Relaxed structures from a DFT study of Na on Li's site in LiTaO3 (R3c)

They can include metastable forms and reference structures, such as a clean host or a free molecule. Learned potentials proposed many of the starting structures, and made any amorphous part.

A periodic cell (Li37NaO114Ta38, charge +2), relaxed in r2SCAN:
190
Lattice="7.706 10.3812 4.6005 12.8434 -1.483 -4.6005 -5.1374 11.8642 -4.6005" pbc="T T T"
O 8.778 9.089 -8.088
O 6.202 10.537 -7.596
O 8.646 11.733 -7.481
Li 5.2 8.904 -6.898
Li 10.397 8.901 -6.854
Li 7.732 13.421 -6.891
Ta 10.278 5.933 -6.186
Ta 2.59 10.361 -6.188
Ta 7.685 10.512 -6.195
Ta 10.258 14.862 -6.162
O 12.238 3.059 -5.253
O 4.527 7.485 -5.265
O 9.627 7.478 -5.257
O 6.747 9.068 -5.326
O 9.346 10.149 -5.298
O 11.791 17.92 -5.265
O 9.272 4.609 -5.231
O 6.798 5.723 -5.218
O 11.929 5.734 -5.224
O 1.6 9.04 -5.23
O 11.855 9.059 -5.231
O -0.879 10.133 -5.249
O 4.246 10.195 -5.246
O 1.917 11.888 -5.218
O 7.026 11.91 -5.204
O 12.207 11.91 -5.205
O 4.133 13.488 -5.238
O 9.26 13.501 -5.243
O 6.791 14.613 -5.226
O 11.911 14.616 -5.224
O 9.597 16.356 -5.21
Li 10.28 2.977 -4.599
Li 2.608 7.416 -4.575
Li 7.715 7.427 -4.604
Li 12.851 7.422 -4.577
O -3.322 11.297 -4.574
Li -0.02 11.829 -4.578
Li 10.276 11.854 -4.574
Li 7.698 16.333 -4.567
Li 12.775 16.274 -4.594
Li 5.122 11.868 -4.517
Ta 15.401 17.632 -4.076
Ta 10.24 -0.003 -3.901
Ta 7.706 4.436 -3.88
Ta 12.853 4.467 -3.891
Ta 0.031 8.904 -3.87
Ta 5.171 8.906 -3.921
Ta 10.267 8.906 -3.899
Ta 2.557 13.289 -3.907
Ta 7.729 13.387 -3.854
Ta 12.84 13.351 -3.875
Ta 10.276 17.812 -3.883
Ta -2.523 13.381 -3.807
O 3.59 3.129 -2.956
O 13.885 3.123 -2.961
O 3.243 5.988 -2.95
O 6.179 7.584 -2.967
O 10.906 10.444 -2.954
O 1.015 16.448 -2.952
O 6.161 16.449 -2.956
O 11.325 16.498 -2.957
O 3.482 17.565 -2.95
O 8.607 -0.209 -2.933
O 5.756 1.498 -2.91
O 10.934 1.502 -2.905
O 8.72 3.112 -2.936
O 6.068 4.212 -2.895
O 11.213 4.218 -2.933
O 8.368 5.962 -2.919
O 13.492 5.989 -2.924
O 1.036 7.565 -2.939
O 11.279 7.588 -2.942
O -1.607 8.68 -2.919
O 3.54 8.689 -2.948
O 8.636 8.689 -2.925
O 13.767 8.693 -2.923
O 0.669 10.434 -2.922
O 5.811 10.432 -2.945
O 16.059 10.416 -2.897
O 3.594 12.003 -2.941
O 8.711 12.022 -2.939
O 13.836 12.022 -2.921
O -1.499 12.057 -2.884
O 6.079 13.144 -2.917
O 16.334 13.121 -2.923
O 0.949 13.151 -2.899
O 11.207 13.152 -2.906
O 3.247 14.842 -2.95
O -1.891 14.869 -2.904
O 8.395 14.882 -2.918
O 13.513 14.894 -2.947
O 16.442 16.505 -2.935
O 8.635 17.588 -2.926
O 13.876 17.632 -2.914
O 10.94 19.334 -2.937
Li 7.686 1.479 -2.296
Li 5.153 5.94 -2.298
Li 10.299 5.924 -2.337
Li 15.389 5.926 -2.29
Li 0.009 5.96 -2.278
Li 2.597 10.358 -2.276
Li 7.718 10.378 -2.29
Li 12.828 10.382 -2.262
Li 5.185 14.796 -2.262
Li 15.432 14.82 -2.251
Li 10.314 14.856 -2.27
Li 7.792 19.241 -2.257
Li 0.017 14.832 -2.225
Ta 2.596 16.201 -1.659
Ta 5.206 20.516 -1.668
Ta 5.114 2.932 -1.59
Ta 10.291 2.904 -1.614
Ta -0.002 3.022 -1.635
Ta 2.582 7.42 -1.598
Ta 7.71 7.393 -1.596
Ta 12.832 7.416 -1.586
Ta 17.918 7.367 -1.642
Ta 5.145 11.849 -1.583
Ta 0.025 11.873 -1.559
Ta 10.267 11.867 -1.582
Ta 15.375 11.852 -1.566
Ta 7.711 16.32 -1.574
Ta 12.882 16.33 -1.604
O 4.153 19.211 -0.767
O 4.048 1.572 -0.655
O 6.689 6.063 -0.663
O 11.822 6.075 -0.659
O 4.231 7.175 -0.657
O 1.944 8.96 -0.65
O 19.38 10.744 -0.693
O 11.858 15.011 -0.651
O 1.601 20.345 -0.741
O 1.602 2.556 -0.638
O 6.754 2.718 -0.624
O 4.451 4.44 -0.612
O 9.61 4.46 -0.643
O 1.59 6.107 -0.627
O 9.349 7.199 -0.608
O 14.477 7.214 -0.621
O 7.074 8.914 -0.598
O 12.166 8.929 -0.602
O 17.38 8.906 -0.611
O 4.156 10.534 -0.616
O 9.271 10.528 -0.625
O 14.366 10.536 -0.611
O 6.795 11.645 -0.618
O 11.892 11.631 -0.598
O 1.685 11.671 -0.611
O 16.988 11.667 -0.569
O 4.497 13.381 -0.633
O 9.63 13.392 -0.622
O 14.749 13.402 -0.625
O 1.563 14.959 -0.648
O 6.702 14.993 -0.648
O 4.22 16.083 -0.649
O 9.373 16.11 -0.64
O 1.894 17.729 -0.607
O 7.081 17.835 -0.619
Li 10.252 8.883 -0.072
Li 7.658 4.415 -0.042
Li 2.537 4.462 0.03
Li 5.132 8.85 -0.021
Li 15.389 8.901 0.023
Li 12.833 13.336 0.022
Li 7.687 13.361 -0.012
Li 2.581 13.346 0.053
Li 5.194 17.724 0.057
Ta 10.238 5.818 0.642
Ta 5.121 5.894 0.689
Ta 12.806 10.345 0.747
Ta 2.561 10.398 0.71
Ta 7.705 10.375 0.702
Ta 5.118 14.83 0.704
Ta 10.304 14.856 0.687
O 5.755 7.445 1.61
O 3.56 9.033 1.645
O 6.174 13.518 1.616
O 3.491 5.709 1.682
O 10.969 7.388 1.659
O 13.843 9.039 1.68
O 6.089 10.168 1.719
O 8.342 11.885 1.701
O 8.662 14.644 1.678
O 5.771 16.362 1.66
O 8.729 9.103 1.771
O 11.167 10.16 1.781
Li 7.668 7.407 2.187
Li 10.294 11.941 2.176
Li 5.152 11.893 2.31
Na 7.563 10.429 4.16

A periodic cell (Li37NaO114Ta38, charge +4), relaxed in r2SCAN:
190
Lattice="7.706 10.3812 4.6005 12.8434 -1.483 -4.6005 -5.1374 11.8642 -4.6005" pbc="T T T"
O 7.151 9.629 -8.49
O 6.15 10.282 -7.666
O 8.595 11.527 -7.521
Li 5.096 8.786 -6.796
Li 10.539 8.849 -6.736
Ta 10.301 5.958 -6.17
Ta 2.606 10.354 -6.212
Ta 10.211 14.805 -6.189
Ta 7.705 10.566 -6.022
O 9.625 7.548 -5.309
O 6.765 9.075 -5.296
O 4.267 10.185 -5.259
O 11.804 17.971 -5.26
O 12.191 3.091 -5.239
O 9.282 4.657 -5.209
O 6.8 5.73 -5.211
O 11.931 5.783 -5.206
O 4.518 7.484 -5.244
O 1.598 9.071 -5.216
O 11.848 9.092 -5.231
O -0.895 10.159 -5.24
O 9.348 10.224 -5.23
O 1.932 11.911 -5.247
O 12.182 11.936 -5.236
O 4.137 13.507 -5.233
O 9.251 13.486 -5.204
O 11.895 14.615 -5.238
O 6.781 14.665 -5.166
O 9.615 16.358 -5.224
O 6.952 11.944 -5.131
O 14.313 19.11 -4.921
Li 10.285 3.097 -4.568
Li 2.601 7.429 -4.562
Li 7.717 7.434 -4.629
Li 12.864 7.456 -4.6
Li -0.01 11.861 -4.617
Li 12.665 16.297 -4.634
Li 7.706 16.363 -4.562
Li 5.071 11.887 -4.511
Li 10.295 11.893 -4.537
Ta 10.153 0.166 -4.081
Ta 15.321 17.437 -4.053
Ta 2.537 13.299 -3.953
Ta 7.718 4.448 -3.863
Ta 12.845 4.501 -3.884
Ta 0.038 8.924 -3.877
Ta 5.155 8.918 -3.889
Ta 10.302 8.899 -3.858
Ta -2.572 13.327 -3.912
Ta 12.831 13.411 -3.926
Ta 10.27 17.789 -3.886
Ta 7.728 13.442 -3.829
O 6.167 7.588 -2.954
O 1.01 16.474 -2.955
O 8.674 -0.227 -2.938
O 10.936 1.473 -2.9
Li 12.864 1.469 -2.852
O 5.773 1.551 -2.913
O 3.571 3.146 -2.9
O 8.73 3.127 -2.935
O 13.846 3.144 -2.946
O 11.209 4.223 -2.927
O 6.075 4.269 -2.899
O 3.233 6.005 -2.912
O 8.382 5.985 -2.907
O 13.488 6.009 -2.916
O 1.028 7.599 -2.916
O 11.26 7.571 -2.923
O -1.633 8.696 -2.937
O 3.53 8.707 -2.929
O 8.633 8.719 -2.94
O 13.739 8.719 -2.949
O 5.793 10.444 -2.926
O 10.911 10.449 -2.937
O 16.058 10.447 -2.921
O 0.65 10.459 -2.924
O -1.58 12.011 -2.907
O 3.577 12.023 -2.945
O 13.814 12.028 -2.945
O 8.707 12.055 -2.918
O 0.915 13.16 -2.943
O 6.072 13.177 -2.891
O 11.205 13.165 -2.924
O 16.311 13.162 -2.944
O 3.261 14.834 -2.933
O -1.979 14.868 -2.916
O 8.401 14.915 -2.883
O 13.506 14.891 -2.933
O 16.405 16.437 -2.916
O 6.166 16.476 -2.927
O 11.321 16.495 -2.948
O 3.481 17.581 -2.935
O 8.628 17.609 -2.923
O 13.841 17.608 -2.86
O 10.926 19.324 -2.93
Li 7.713 1.495 -2.298
Li 10.299 5.902 -2.265
Li 15.337 5.873 -2.251
Li 0.014 5.993 -2.293
Li 5.148 5.964 -2.27
Li 2.575 10.374 -2.317
Li 7.719 10.418 -2.346
Li 12.792 10.386 -2.264
Li 5.212 14.83 -2.27
Li -0.049 14.859 -2.308
Li 7.724 19.291 -2.277
Li 15.421 14.81 -2.189
Li 10.309 14.876 -2.25
Ta 17.755 7.451 -1.757
Ta 15.301 11.906 -1.658
Ta 2.613 16.184 -1.723
Ta 10.312 2.941 -1.575
Ta 5.14 2.991 -1.579
Ta -0.004 3.08 -1.639
Ta 2.58 7.434 -1.572
Ta 7.73 7.413 -1.627
Ta 12.853 7.442 -1.576
Ta -0.028 11.925 -1.609
Ta 5.111 11.903 -1.602
Ta 10.292 11.924 -1.595
Ta 12.876 16.322 -1.567
Ta 7.724 16.361 -1.553
Ta 5.184 20.731 -1.612
O 2.101 0.09 -0.684
O 1.931 8.999 -0.658
O 17.335 8.987 -0.67
O 1.555 14.989 -0.653
O 4.153 1.702 -0.566
O 1.561 2.755 -0.554
O 6.801 2.775 -0.625
O 4.503 4.535 -0.616
O 9.639 4.495 -0.637
O 1.576 6.124 -0.614
O 11.824 6.122 -0.627
O 6.711 6.166 -0.586
O 4.223 7.245 -0.598
O 9.322 7.236 -0.567
O 14.485 7.223 -0.622
O 7.072 8.949 -0.621
O 12.205 8.971 -0.635
O 4.136 10.576 -0.605
O 9.285 10.559 -0.637
O 14.415 10.561 -0.631
O 19.461 10.704 -0.65
O 1.649 11.728 -0.633
O 6.77 11.688 -0.62
O 11.924 11.672 -0.626
O 17 11.778 -0.613
O 4.485 13.43 -0.635
O 9.638 13.415 -0.605
O 14.757 13.428 -0.636
O 6.688 15.037 -0.63
O 11.849 15.004 -0.617
O 9.373 16.136 -0.608
O 4.19 16.17 -0.626
O 1.778 17.741 -0.649
O 7.072 17.874 -0.613
O 4.042 19.615 -0.438
Li 5.144 8.929 -0.153
Li 7.696 4.48 -0.105
Li 2.554 4.453 0.037
Li 10.299 8.918 0.017
Li 15.384 8.899 0.045
Li 2.584 13.412 0
Li 7.687 13.411 -0.011
Li 12.842 13.356 0.044
Li 5.21 17.835 0.066
Ta 7.73 10.424 0.595
Ta 2.489 10.489 0.639
Ta 5.101 5.938 0.729
Ta 10.291 5.89 0.698
Ta 12.861 10.396 0.715
Ta 5.117 14.888 0.703
Ta 10.311 14.864 0.717
Li 7.719 7.431 1.457
O 3.474 9.057 1.648
O 6.136 13.56 1.64
O 3.485 5.725 1.697
O 10.892 7.429 1.72
O 5.789 7.478 1.742
O 8.699 9.117 1.705
O 13.878 9.077 1.665
O 6.105 10.146 1.719
O 11.211 10.139 1.658
O 8.313 11.914 1.704
O 8.635 14.673 1.67
O 5.774 16.402 1.679
Li 5.163 11.903 2.124
Li 10.295 11.844 2.28
Na 7.732 10.439 3.412

A periodic cell (Li37NaO114Ta38, charge +3, atomic moments summing to 0.9 μB), relaxed in r2SCAN:
190
Lattice="7.706 10.3812 4.6005 12.8434 -1.483 -4.6005 -5.1374 11.8642 -4.6005" pbc="T T T"
O 8.746 9.146 -8.087
O 6.23 10.515 -7.568
O 8.668 11.757 -7.419
Li 5.213 8.894 -6.889
Li 7.735 13.44 -6.872
Li 10.472 8.909 -6.709
Ta 10.27 5.944 -6.171
Ta 2.596 10.372 -6.184
Ta 7.666 10.544 -6.144
Ta 10.249 14.886 -6.13
O 6.742 9.083 -5.286
O 9.339 10.147 -5.283
O 12.222 3.057 -5.232
O 9.259 4.622 -5.221
O 6.788 5.723 -5.202
O 11.914 5.741 -5.208
O 4.523 7.486 -5.242
O 9.621 7.491 -5.244
O 1.553 9.071 -5.23
O 11.847 9.076 -5.221
O -0.972 10.185 -5.199
O 4.229 10.196 -5.213
O 1.9 11.897 -5.219
O 6.998 11.936 -5.166
O 12.198 11.923 -5.2
O 4.123 13.483 -5.234
O 9.251 13.52 -5.221
O 6.779 14.625 -5.21
O 11.899 14.62 -5.195
O 9.583 16.378 -5.191
O 11.793 17.918 -5.241
Li 10.267 2.973 -4.594
Li 2.59 7.438 -4.565
Li 7.705 7.434 -4.605
Li 12.845 7.431 -4.568
Li -0.053 11.847 -4.571
Li 10.27 11.865 -4.565
Li 7.692 16.339 -4.551
Li 12.726 16.265 -4.573
Li 5.107 11.874 -4.498
O -3.388 11.272 -4.427
Ta 15.336 17.545 -4.121
Ta 10.281 -0.038 -3.901
Ta 7.693 4.434 -3.867
Ta 12.846 4.473 -3.878
Ta 0.01 8.917 -3.86
Ta 5.161 8.91 -3.896
Ta 10.261 8.911 -3.872
Ta 2.537 13.282 -3.922
Ta 12.847 13.348 -3.857
Ta 10.271 17.817 -3.86
Ta 7.719 13.409 -3.828
Ta -2.518 13.458 -3.757
O 3.253 14.835 -2.953
O 1.013 16.439 -2.955
O 8.635 -0.22 -2.918
O 5.738 1.503 -2.895
O 10.946 1.492 -2.899
O 3.577 3.139 -2.94
O 8.72 3.111 -2.935
O 13.886 3.134 -2.948
O 6.059 4.215 -2.88
O 11.208 4.218 -2.919
O 3.225 5.997 -2.93
O 8.36 5.964 -2.904
O 13.49 5.994 -2.916
O 1.01 7.589 -2.923
O 6.165 7.587 -2.938
O 11.273 7.592 -2.928
O -1.636 8.708 -2.906
O 3.522 8.693 -2.932
O 8.63 8.695 -2.904
O 13.762 8.691 -2.911
O 0.647 10.45 -2.914
O 5.799 10.437 -2.918
O 10.898 10.448 -2.932
O 16.055 10.419 -2.886
O 3.58 12.008 -2.926
O 8.703 12.035 -2.924
O 13.837 12.021 -2.906
O -1.532 12.068 -2.881
O 16.331 13.129 -2.901
O 0.933 13.156 -2.901
O 6.07 13.156 -2.892
O 11.202 13.153 -2.893
O -1.857 14.923 -2.879
O 8.385 14.901 -2.893
O 13.506 14.889 -2.927
O 6.152 16.449 -2.946
O 11.308 16.497 -2.932
O 16.43 16.517 -2.937
O 3.482 17.567 -2.941
O 8.629 17.592 -2.908
O 13.852 17.616 -2.911
O 10.939 19.333 -2.91
Li 10.3 5.918 -2.356
Li 7.685 1.476 -2.312
Li 5.139 5.94 -2.278
Li 15.386 5.936 -2.272
Li 0 5.973 -2.268
Li 2.576 10.358 -2.267
Li 7.715 10.385 -2.314
Li 12.827 10.383 -2.256
Li 10.304 14.862 -2.255
Li 7.834 19.237 -2.261
Li 0.026 14.845 -2.196
Li 5.189 14.798 -2.246
Li 15.424 14.818 -2.226
Ta 5.222 20.45 -1.763
Ta 2.602 16.167 -1.68
Ta 5.097 2.937 -1.578
Ta 10.292 2.879 -1.625
Ta -0.011 3.038 -1.625
Ta 2.575 7.43 -1.581
Ta 7.703 7.381 -1.593
Ta 12.836 7.411 -1.575
Ta 17.915 7.36 -1.625
Ta 5.114 11.86 -1.578
Ta 10.269 11.892 -1.578
Ta 7.698 16.339 -1.554
Ta 12.875 16.331 -1.586
Ta 0.028 11.888 -1.55
Ta 15.387 11.853 -1.547
O 4.12 19.238 -0.756
O 11.812 6.068 -0.661
O 19.405 10.709 -0.678
O 1.601 20.378 -0.683
O 4.026 1.587 -0.637
O 1.587 2.563 -0.605
O 6.744 2.722 -0.613
O 9.587 4.445 -0.646
O 4.443 4.455 -0.603
O 1.568 6.113 -0.624
O 6.68 6.074 -0.642
O 4.217 7.183 -0.63
O 9.341 7.197 -0.592
O 14.476 7.218 -0.604
O 7.077 8.913 -0.577
O 12.172 8.934 -0.606
O 17.372 8.899 -0.596
O 1.936 8.968 -0.634
O 4.151 10.539 -0.597
O 9.266 10.535 -0.621
O 14.363 10.543 -0.595
O 11.882 11.64 -0.583
O 16.998 11.65 -0.556
O 1.675 11.675 -0.6
O 6.784 11.661 -0.601
O 4.488 13.393 -0.615
O 9.615 13.402 -0.607
O 14.746 13.4 -0.607
O 1.559 14.954 -0.642
O 6.691 15.012 -0.625
O 11.843 15.012 -0.633
O 4.203 16.096 -0.633
O 9.353 16.127 -0.612
O 1.819 17.693 -0.63
O 7.053 17.865 -0.618
Li 10.263 8.895 -0.18
Li 7.629 4.412 -0.052
Li 2.526 4.492 0.029
Li 5.125 8.851 -0.002
Li 15.393 8.914 0.034
Li 12.827 13.34 0.035
Li 7.683 13.39 0.001
Li 2.576 13.346 0.081
Li 5.171 17.741 0.077
Ta 10.221 5.772 0.61
Ta 5.111 5.894 0.709
Ta 12.807 10.35 0.748
Ta 2.555 10.397 0.727
Ta 7.689 10.4 0.651
Ta 5.111 14.843 0.722
Ta 10.298 14.868 0.699
O 5.76 7.442 1.64
O 11.019 7.358 1.627
O 6.167 13.526 1.636
O 3.488 5.731 1.71
O 3.563 9.039 1.667
O 13.846 9.048 1.685
O 6.107 10.159 1.741
O 8.334 11.872 1.731
O 8.652 14.643 1.694
O 5.762 16.378 1.673
O 8.716 9.136 1.822
O 11.159 10.141 1.768
Li 7.672 7.414 2.127
Li 10.299 11.929 2.155
Li 5.145 11.894 2.318
Na 7.683 10.422 3.647

A periodic cell (Li37NaO114Ta38, charge +4), relaxed in r2SCAN:
190
Lattice="7.706 10.3812 4.6005 12.8434 -1.483 -4.6005 -5.1374 11.8642 -4.6005" pbc="T T T"
Na 7.81 10.613 -9.055
O 8.392 8.951 -7.566
O 6.168 10.584 -7.512
O 8.787 11.691 -7.441
Li 5.179 8.906 -6.892
Li 10.3 8.869 -6.894
Li 7.763 13.344 -6.848
Ta 2.591 10.399 -6.164
Ta 7.742 10.378 -6.155
Ta 10.338 5.902 -6.144
Ta 10.301 14.904 -6.114
O 4.548 7.49 -5.26
O 12.284 2.993 -5.228
O 9.299 4.593 -5.207
O 6.819 5.729 -5.227
O 11.967 5.709 -5.2
O 9.659 7.444 -5.229
O 1.578 9.064 -5.23
O 6.75 9.068 -5.209
O 11.864 9.062 -5.244
O -0.904 10.194 -5.212
O 4.233 10.196 -5.219
O 9.387 10.168 -5.21
O 1.922 11.925 -5.229
O 7.108 11.919 -5.237
O 12.201 11.929 -5.243
O 4.141 13.494 -5.231
O 9.31 13.548 -5.213
O 6.802 14.619 -5.24
O 11.946 14.673 -5.18
O 9.646 16.426 -5.231
O 11.939 17.995 -5.225
Li 10.299 2.95 -4.603
Li 2.615 7.424 -4.602
Li 7.735 7.401 -4.569
Li 12.872 7.401 -4.574
Li 0.002 11.857 -4.589
Li 5.173 11.865 -4.618
Li 10.278 11.88 -4.56
Li 7.747 16.315 -4.553
Li 12.919 16.354 -4.581
Ta 10.237 -0.021 -3.897
Ta 7.72 4.433 -3.885
Ta 12.886 4.416 -3.868
Ta 0.038 8.87 -3.856
Ta 5.154 8.9 -3.89
Ta 10.311 8.89 -3.908
Ta 2.538 13.385 -3.927
Ta 7.717 13.362 -3.88
Ta 12.857 13.364 -3.873
Ta 15.547 17.715 -3.854
Ta 10.339 17.831 -3.873
Ta -2.408 13.549 -3.75
O -1.567 12.003 -2.988
O 6.056 13.144 -2.952
O 6.18 16.442 -2.968
O 13.842 17.613 -2.992
O 8.597 -0.203 -2.94
O 5.724 1.49 -2.899
O 10.946 1.51 -2.939
O 3.592 3.142 -2.943
O 8.722 3.109 -2.937
O 13.927 3.091 -2.946
O 6.071 4.221 -2.908
O 11.229 4.213 -2.937
O 3.241 5.998 -2.937
O 8.366 5.966 -2.915
O 13.51 5.968 -2.921
O 1.021 7.553 -2.921
O 6.169 7.588 -2.924
O 11.3 7.581 -2.909
O -1.623 8.658 -2.923
O 3.505 8.689 -2.944
O 8.691 8.664 -2.894
O 13.76 8.691 -2.942
O 0.648 10.433 -2.932
O 5.788 10.44 -2.925
O 10.92 10.394 -2.875
O 16.045 10.412 -2.907
O 3.539 12.022 -2.94
O 8.718 12.021 -2.938
O 13.844 12.017 -2.934
O 11.211 13.131 -2.91
O 16.347 13.114 -2.916
O 0.914 13.157 -2.941
O 3.224 14.882 -2.93
O 8.38 14.878 -2.925
O 13.531 14.877 -2.921
O -1.74 14.989 -2.872
O 16.447 16.414 -2.903
O 1.041 16.511 -2.918
O 11.34 16.5 -2.944
O 3.547 17.569 -2.941
O 8.697 17.57 -2.93
O 5.988 19.173 -2.945
O 10.945 19.363 -2.924
Li 10.32 5.905 -2.411
Li 7.726 10.354 -2.422
Li 7.677 1.479 -2.311
Li 0.045 5.907 -2.259
Li 5.153 5.939 -2.297
Li 15.359 5.902 -2.294
Li 2.55 10.348 -2.336
Li 12.834 10.376 -2.263
Li 5.175 14.826 -2.273
Li 10.307 14.861 -2.286
Li 7.932 19.186 -2.253
Li 15.432 14.788 -2.227
Li 0.126 14.877 -2.183
Ta 17.817 7.449 -1.79
Ta 5.374 20.426 -1.785
Ta 5.031 11.894 -1.671
Ta 10.312 2.879 -1.64
Ta -0.009 2.955 -1.642
Ta 5.118 2.968 -1.619
Ta 2.594 7.424 -1.583
Ta 7.714 7.383 -1.593
Ta 12.886 7.394 -1.586
Ta -0.022 11.886 -1.616
Ta 10.268 11.898 -1.588
Ta 15.378 11.853 -1.567
Ta 2.613 16.302 -1.589
Ta 7.72 16.311 -1.596
Ta 12.89 16.323 -1.6
Li 10.278 8.901 -0.837
O 9.613 4.454 -0.664
O 11.859 6.057 -0.664
O 1.934 8.969 -0.654
O 19.411 10.642 -0.705
O 6.767 11.742 -0.668
O 1.995 17.901 -0.673
O 4.092 1.614 -0.631
O 1.605 2.426 -0.63
O 6.773 2.758 -0.634
O 4.473 4.478 -0.616
O 1.594 6.103 -0.624
O 6.71 6.078 -0.628
O 4.239 7.202 -0.644
O 9.364 7.216 -0.584
O 14.536 7.226 -0.634
O 12.195 8.916 -0.612
O 17.386 8.918 -0.635
O 7.085 8.951 -0.649
O 9.243 10.531 -0.638
O 4.134 10.558 -0.633
O 14.346 10.553 -0.591
O 11.867 11.629 -0.571
O 1.643 11.701 -0.638
O 17.005 11.651 -0.597
O 4.489 13.412 -0.645
O 9.633 13.409 -0.622
O 14.757 13.401 -0.627
O 1.571 15.015 -0.631
O 6.709 15.011 -0.634
O 11.866 15.02 -0.64
O 4.245 16.117 -0.613
O 9.373 16.112 -0.628
O 7.097 17.862 -0.647
O 4.262 19.416 -0.594
Li 5.151 8.887 -0.125
Li 7.668 4.436 0.006
Li 12.832 13.339 0.013
Li 2.573 13.402 0.049
Li 7.72 13.451 -0.015
Li 2.6 4.59 0.063
Li 15.392 8.919 0.052
Li 5.242 17.742 0.073
Ta 7.582 10.533 0.513
Ta 10.265 5.774 0.578
Ta 2.505 10.465 0.644
Ta 5.13 5.909 0.699
Ta 12.796 10.338 0.736
Ta 5.132 14.834 0.716
Ta 10.301 14.873 0.694
O 5.757 7.477 1.628
O 3.497 9.038 1.646
O 6.007 10.183 1.575
O 8.364 11.866 1.641
O 6.185 13.502 1.627
O 3.496 5.756 1.683
O 13.822 9.05 1.695
O 8.679 14.608 1.696
O 5.808 16.342 1.691
O 8.538 8.906 1.78
O 11.086 10.149 1.786
Li 7.561 7.168 2.243
Li 10.281 11.939 2.18
Li 5.133 11.915 2.336
O 8.094 9.526 3.012
O 7.063 8.729 3.652

A periodic cell (Li15NaO48Ta16, charge +4), relaxed in HSE06:
80
Lattice="5.1374 -8.8982 0 -5.1374 -8.8982 0 -5.1374 -2.9661 -9.201" pbc="T T T"
Li -2.704 -16.393 -9.162
Li -7.611 -16.173 -9.137
Li -5.154 -11.879 -9.147
Ta -2.67 -10.21 -8.633
Ta -5.211 -6.297 -8.571
Ta -5.074 -14.821 -8.454
O -0.556 -12.642 -8.407
Ta -7.675 -10.45 -8.429
O -1.518 -11.977 -7.618
Li -5.095 -17.835 -7.509
O -4.073 -16.162 -7.498
O -6.729 -15.103 -7.483
O -6.651 -11.725 -7.452
O -4.144 -10.629 -7.477
O -4.106 -7.313 -7.459
O -4.199 -19.654 -7.442
O -1.532 -15.094 -7.371
O -4.463 -13.333 -7.433
O -7.072 -8.906 -7.442
O -1.901 -8.921 -7.444
Li -2.558 -13.514 -6.768
Li -5.138 -8.974 -6.829
Li -7.366 -13.418 -6.715
Ta -5.047 -11.857 -6.174
Ta -2.522 -7.419 -6.155
Ta -2.576 -16.384 -6.143
Ta 0.007 -11.699 -5.969
O -3.161 -5.839 -5.252
O -3.162 -14.798 -5.195
O -0.951 -13.163 -5.236
O -5.7 -10.353 -5.159
O -3.555 -17.67 -5.119
O -6.113 -13.125 -5.135
O -3.46 -12.072 -5.137
O -0.739 -10.305 -5.106
O -3.52 -8.712 -5.148
O -6.067 -7.663 -5.136
O -0.908 -7.556 -5.109
O -3.5 -3.154 -5.148
Li -5.078 -14.741 -4.742
Li -7.613 -10.374 -4.676
Li -5.13 -5.925 -4.628
Li -2.62 -10.374 -4.447
Ta -2.548 -13.389 -3.859
Ta -5.087 -8.873 -3.92
Ta -0.037 -8.796 -3.89
Ta -2.546 -4.447 -3.837
Li -5.107 -11.844 -3.024
O -1.516 -14.666 -2.921
O -4.198 -13.583 -2.903
O 0.956 -13.548 -2.88
O 0.948 -10.234 -2.883
O -1.585 -9.132 -2.857
O -1.575 -5.804 -2.874
O -1.554 -18.084 -2.801
O -1.942 -11.862 -2.828
O -4.094 -10.183 -2.835
O -4.498 -7.397 -2.826
O 0.723 -7.395 -2.826
O -1.916 -2.934 -2.837
Li -2.431 -16.336 -2.456
Li -0.05 -11.905 -2.211
Li -2.591 -7.496 -2.234
Ta 2.367 -10.348 -1.683
Ta -0.033 -6.021 -1.672
Ta 0.029 -14.766 -1.582
Ta -2.51 -10.432 -1.543
Na -5.074 -8.86 -1.073
O -1.094 -16.01 -0.606
O -0.604 -13.279 -0.575
O 1.587 -11.709 -0.585
O -0.89 -10.631 -0.558
O -2.986 -8.827 -0.618
O 1.934 -8.814 -0.624
O -0.77 -4.471 -0.602
O -0.952 -7.207 -0.538
O -3.572 -6.205 -0.485
O 1.584 -5.99 -0.522
O -3.651 -11.525 -0.368
O 4.038 -10.556 -0.189
